Computed properties of InGa2Al3P6 (C2)

InGa2Al3P6 was built from GaAlSb2 (P-4m2; itself made from GaSb by substitution) by replacing 33.3% of the Ga by In in an ordered pattern, then replacing Sb by P.

PBE: plane-wave DFT (VASP), gave the structure
HSE06@PBE: hybrid DFT (GPAW), at the PBE geometry
SevenNet-0: machine-learned potential, relaxed for itself

Computing times, on virtual CPUs of a shared server
Method | k-points | One run
PBE (VASP) | 5×5×4 | not given
r2SCAN (VASP) | 5×5×4 | not given
HSE06@PBE (GPAW) | 3×3×2 | 2.3 min on 2 CPUs
SevenNet-0 | n/a | under 1 s on 1 CPU
One run is the wall time to compute the 12-atom cell from scratch, at fixed geometry with those k-points, plus any analysis of its bands, orbitals and charges, which differs between methods.

The HSE06@PBE k-mesh misses a band edge, which was reached by a step of 0.09 eV along the PBE bands. The formation energy's elemental references include orthorhombic P.

Property | PBE | HSE06@PBE | SevenNet-0
Band gap (eV) | 1.65 | 2.35 | n/a
Formation energy (eV/atom) | −0.487 | n/a | −0.502
Volume per atom (Å³) | 21.67 | n/a | 21.68
Bulk modulus (GPa) | n/a | n/a | 78

In PBE the gap is indirect; the valence edge is mainly P p.

At 0 K, SevenNet-0 finds no imaginary vibration in a supercell of 48 atoms.

The crystal is monoclinic (C2). Its primitive cell in extended XYZ format, in Å:
12
Lattice="-3.9482 3.9482 0 3.9473 -0.0009 -5.5606 -3.9494 -3.9494 -5.5628" pbc="T T T"
Al 0.009 -3.935 -11.101
Al -0.016 -0.012 -5.584
Al -3.941 -0.009 -5.562
In -1.98 1.979 -2.781
Ga -2.005 1.941 -8.348
Ga -1.945 -1.947 -8.337
P 1.962 0.121 -4.246
P -1.974 -0.109 -4.232
P -5.908 -0.011 -4.177
P -3.841 -1.976 -6.892
P -0.123 1.985 -6.876
P 0.009 -1.99 -6.948